Relaxed structures: Ta2Pd9Au

One point defect at a time was put into Ta2Pd9Au: Pd vacancy (site 1 of 4); Ta vacancy; Au-on-Ta antisite. The perfect cell has 24 atoms. Its lattice was held, and the atoms relaxed.

Ta2Pd9Au (P4/mmm), relaxed in r2SCAN (VASP):
{"group": "P4/mmm", "cell": {"a": 3.948, "c": 11.871}, "sites": [["Au", "1a", 0, 0, 0], ["Pd", "1c", 0.5, 0.5, 0], ["Pd", "2e", 0, 0.5, 0.5], ["Pd", "2h", 0.5, 0.5, 0.3387], ["Pd", "4i", 0, 0.5, 0.176], ["Ta", "2g", 0, 0, 0.326]]}

Ta2Pd9Au (P4/mmm), relaxed in PBEsol (VASP):
{"group": "P4/mmm", "cell": {"a": 3.915, "c": 11.77}, "sites": [["Au", "1a", 0, 0, 0], ["Pd", "1c", 0.5, 0.5, 0], ["Pd", "2e", 0, 0.5, 0.5], ["Pd", "2h", 0.5, 0.5, 0.338], ["Pd", "4i", 0, 0.5, 0.1749], ["Ta", "2g", 0, 0, 0.3262]]}

A neutral Pd vacancy (site 1 of 4) in Ta2Pd9Au (P4/mmm), 24-atom cell, relaxed in r2SCAN (VASP):
{"group": "I4/mmm", "cell": {"a": 5.583, "c": 23.742}, "sites": [["Au", "4c", 0, 0.5, 0], ["Pd", "2b", 0, 0, 0.5], ["Pd", "4e", 0, 0, 0.1683], ["Pd", "4e", 0, 0, 0.3306], ["Pd", "8f", 0.25, 0.25, 0.25], ["Pd", "16m", 0.2498, 0.2498, 0.4129], ["Ta", "8g", 0, 0.5, 0.162]]}

A neutral Pd vacancy (site 1 of 4) in Ta2Pd9Au (P4/mmm), 24-atom cell, relaxed in PBEsol (VASP):
{"group": "I4/mmm", "cell": {"a": 5.537, "c": 23.54}, "sites": [["Au", "4c", 0, 0.5, 0], ["Pd", "2b", 0, 0, 0.5], ["Pd", "4e", 0, 0, 0.168], ["Pd", "4e", 0, 0, 0.331], ["Pd", "8f", 0.25, 0.25, 0.25], ["Pd", "16m", 0.2497, 0.2497, 0.4135], ["Ta", "8g", 0, 0.5, 0.1621]]}

A neutral Ta vacancy in Ta2Pd9Au (P4/mmm), 24-atom cell, relaxed in r2SCAN (VASP):
{"group": "I4mm", "cell": {"a": 5.583, "c": 23.742}, "sites": [["Au", "2a", 0, 0, 0.0013], ["Au", "2a", 0, 0, 0.5016], ["Pd", "4b", 0, 0.5, 0], ["Pd", "4b", 0, 0.5, 0.17], ["Pd", "4b", 0, 0.5, 0.3312], ["Pd", "8c", 0.2495, 0.2495, 0.9116], ["Pd", "8c", 0.25, 0.25, 0.7504], ["Pd", "8c", 0.25, 0.25, 0.589], ["Ta", "2a", 0, 0, 0.3349], ["Ta", "2a", 0, 0, 0.6628], ["Ta", "2a", 0, 0, 0.8298]]}

A neutral Ta vacancy in Ta2Pd9Au (P4/mmm), 24-atom cell, relaxed in PBEsol (VASP):
{"group": "I4mm", "cell": {"a": 5.537, "c": 23.54}, "sites": [["Au", "2a", 0, 0, 0.0013], ["Au", "2a", 0, 0, 0.5017], ["Pd", "4b", 0, 0.5, 0.0002], ["Pd", "4b", 0, 0.5, 0.1695], ["Pd", "4b", 0, 0.5, 0.3314], ["Pd", "8c", 0.2493, 0.2493, 0.0884], ["Pd", "8c", 0.2496, 0.2496, 0.9123], ["Pd", "8c", 0.2498, 0.2498, 0.2501], ["Ta", "2a", 0, 0, 0.3347], ["Ta", "2a", 0, 0, 0.6632], ["Ta", "2a", 0, 0, 0.8304]]}

A neutral Au-on-Ta antisite in Ta2Pd9Au (P4/mmm), 24-atom cell, relaxed in r2SCAN (VASP):
{"group": "I4mm", "cell": {"a": 5.583, "c": 23.742}, "sites": [["Au", "2a", 0, 0, 0.0002], ["Au", "2a", 0, 0, 0.1667], ["Au", "2a", 0, 0, 0.5], ["Pd", "4b", 0, 0.5, 0.1698], ["Pd", "4b", 0, 0.5, 0.3322], ["Pd", "4b", 0, 0.5, 0.4987], ["Pd", "8c", 0.2457, 0.2457, 0.5862], ["Pd", "8c", 0.247, 0.247, 0.7523], ["Pd", "8c", 0.25, 0.25, 0.9121], ["Ta", "2a", 0, 0, 0.336], ["Ta", "2a", 0, 0, 0.6609], ["Ta", "2a", 0, 0, 0.8326]]}

A neutral Au-on-Ta antisite in Ta2Pd9Au (P4/mmm), 24-atom cell, relaxed in PBEsol (VASP):
{"group": "I4mm", "cell": {"a": 5.537, "c": 23.54}, "sites": [["Au", "2a", 0, 0, 0.0001], ["Au", "2a", 0, 0, 0.1665], ["Au", "2a", 0, 0, 0.5002], ["Pd", "4b", 0, 0.5, 0.1694], ["Pd", "4b", 0, 0.5, 0.3324], ["Pd", "4b", 0, 0.5, 0.4989], ["Pd", "8c", 0.2464, 0.2464, 0.5857], ["Pd", "8c", 0.2473, 0.2473, 0.752], ["Pd", "8c", 0.25, 0.25, 0.4127], ["Ta", "2a", 0, 0, 0.3358], ["Ta", "2a", 0, 0, 0.6617], ["Ta", "2a", 0, 0, 0.833]]}
